Computed properties of V2Nb (P-3m1)

V2Nb was modelled from Ti2Nb (P-3m1; itself made from Ti by substitution) by replacing Ti by V.

Method
Structure relaxed by PBE in the program VASP. Relaxed separately: the machine-learned potential PET-OMat-S.

Computing times, on virtual CPUs of a shared server
Method | k-points | One run
PBE (VASP) | 16×16×3 | 3.8 min on 1 CPU
PET-OMat-S | n/a | under 1 s on 1 CPU
One run is the wall time to compute the 6-atom cell from scratch, at fixed geometry with those k-points, plus any analysis of its bands, orbitals and charges, which differs between methods.

A machine-learned potential finds that this structure, once disturbed, distorts and gains at least 281 meV per atom. The density of states is a broadened average over interpolated bands, and can be 20% or more from the value at the Fermi level itself.

Structure
data_V2Nb
_symmetry_space_group_name_H-M 'P-3m1'
_symmetry_Int_Tables_number 164
_cell_length_a 2.843
_cell_length_b 2.843
_cell_length_c 13.324
_cell_angle_alpha 90
_cell_angle_beta 90
_cell_angle_gamma 120
loop_
_atom_site_label
_atom_site_fract_x
_atom_site_fract_y
_atom_site_fract_z
V1 0.6667 0.3333 0.2779
V2 0.3333 0.6667 0.4272
Nb1 0.3333 0.6667 0.0979

Stability
At 0 K, PET-OMat-S finds it unstable, with imaginary vibration at the zone centre (down to 119i cm⁻¹). In PBE it is unstable against its elements.

Properties
Property | Method and value
Formation energy (eV/atom) | PBE gives 0.330, PET-OMat-S gives 0.320
Volume per atom (Å³) | PBE gives 15.54, PET-OMat-S gives 15.64
Density of states at E_F (states/eV per atom) | PBE gives 1.67

It has no band gap in PBE, and the states at the Fermi level are mainly V d.